Computed properties of Hg3S2Te (C2)

This crystal was modelled from Hg3S2Te (C2; itself made from HgS by substitution) by rearranging the S and Te atoms into a pattern of space group P1.

Method
PBE+D3(BJ): plane-wave DFT (VASP), gave the structure
PBEsol0: hybrid DFT (VASP), at the PBE+D3(BJ) geometry
MACE-MPA-0+D3(BJ): machine-learned potential, relaxed for itself

Computing times, on virtual CPUs of a shared server
Method | k-points | One run
PBE+D3(BJ) (VASP) | 7×7×1 | 3.2 min on 1 CPU
r2SCAN+D3(BJ) (VASP) | 7×7×1 | 19 min on 2 CPUs
PBEsol0 (VASP) | 4×4×1 | 5 min on 8 CPUs
MACE-MPA-0+D3(BJ) | n/a | under 1 s on 1 CPU
One run is the wall time to compute the 12-atom cell from scratch, at fixed geometry with those k-points, plus any analysis of its bands, orbitals and charges, which differs between methods.

Spin-orbit coupling is left out of the properties listed below, though the crystal holds Hg and Te. The formation energy's elemental references include the S8 molecule.

Structure
data_Hg3S2Te
_symmetry_space_group_name_H-M 'C2'
_symmetry_Int_Tables_number 5
_cell_length_a 7.455
_cell_length_b 4.371
_cell_length_c 19.458
_cell_angle_alpha 90
_cell_angle_beta 90.6
_cell_angle_gamma 90
loop_
_atom_site_label
_atom_site_fract_x
_atom_site_fract_y
_atom_site_fract_z
S1 0.0026 0.4995 0.2385
S2 0.2567 0.2751 0.0792
Te1 0.2234 0.2242 0.5915
Hg1 0.1632 0.1561 0.3178
Hg2 0.1346 0.1516 0.8412
Hg3 0 0.7393 0
Hg4 0 0.6476 0.5

Properties
Method | Band gap (eV) | Formation energy (eV/atom) | Volume per atom (Å³) | Bulk modulus (GPa)
PBE+D3(BJ) | 0.47 | −0.154 | 26.42 | n/a
PBEsol0 | 1.63 | n/a | n/a | n/a
MACE-MPA-0+D3(BJ) | n/a | −0.163 | 26.23 | 24

In PBE+D3(BJ) the valence edge is mainly Te p. In GPAW, PBE+D3(BJ) gives a formation energy of −0.194 eV/atom. Local-orbital LDA in the program SIESTA disagrees on the volume per atom, giving 23.36 Å³.

Stability
At 0 K, MACE-MPA-0+D3(BJ) finds no imaginary vibration in a supercell of 48 atoms.